Relaxed structures: InAl3

The outermost plane of In on both faces of a (0001) film of InAl3 was replaced by Y, Ag or Cd. The film has 12 atoms in its cell. They relaxed, at the in-plane lattice that an earlier step gave it.

A (0001) film of InAl3, about 8 Å thick, relaxed in PBE (VASP):
12
Lattice="5.9255 0 0 -2.9628 5.1316 0 0 0 18.1354" pbc="T T F"
In 0 3.421 6.314
Al 1.432 0.827 6.691
Al 4.493 0.827 6.691
Al 2.963 3.478 6.691
Al 0 1.707 9.068
In 2.963 1.711 9.068
Al -1.485 4.278 9.068
Al 1.485 4.278 9.068
Al 1.432 0.827 11.445
Al 4.493 0.827 11.445
Al 2.963 3.478 11.445
In 0 3.421 11.821

A (0001) film of InAl3, about 8 Å thick, with Y for the outermost In, relaxed in PBE (VASP):
12
Lattice="5.9255 0 0 -2.9628 5.1316 0 0 0 18.5089" pbc="T T F"
Al 1.476 0.852 6.823
Al 4.45 0.852 6.823
Al 2.963 3.428 6.823
Y 0 3.421 6.902
Al 0 1.554 9.254
In 2.963 1.711 9.254
Al -1.617 4.355 9.254
Al 1.617 4.355 9.254
Y 0 3.421 11.607
Al 1.476 0.852 11.685
Al 4.45 0.852 11.685
Al 2.963 3.428 11.685

A (0001) film of InAl3, about 8 Å thick, with Ag for the outermost In, relaxed in PBE (VASP):
12
Lattice="5.9255 0 0 -2.9628 5.1316 0 0 0 18.5089" pbc="T T F"
Al 1.467 0.847 6.789
Al 4.458 0.847 6.789
Al 2.963 3.437 6.789
Ag 0 3.421 6.996
Al 0 1.657 9.254
In 2.963 1.711 9.254
Al -1.527 4.303 9.254
Al 1.527 4.303 9.254
Ag 0 3.421 11.513
Al 1.467 0.847 11.72
Al 4.458 0.847 11.72
Al 2.963 3.437 11.72

A (0001) film of InAl3, about 8 Å thick, with Cd for the outermost In, relaxed in PBE (VASP):
12
Lattice="5.9255 0 0 -2.9628 5.1316 0 0 0 18.5089" pbc="T T F"
Cd 0 3.421 6.597
Al 1.443 0.833 6.874
Al 4.483 0.833 6.874
Al 2.963 3.466 6.874
Al 0 1.712 9.254
In 2.963 1.711 9.254
Al -1.48 4.276 9.254
Al 1.48 4.276 9.254
Al 1.443 0.833 11.635
Al 4.483 0.833 11.635
Al 2.963 3.466 11.635
Cd 0 3.421 11.912
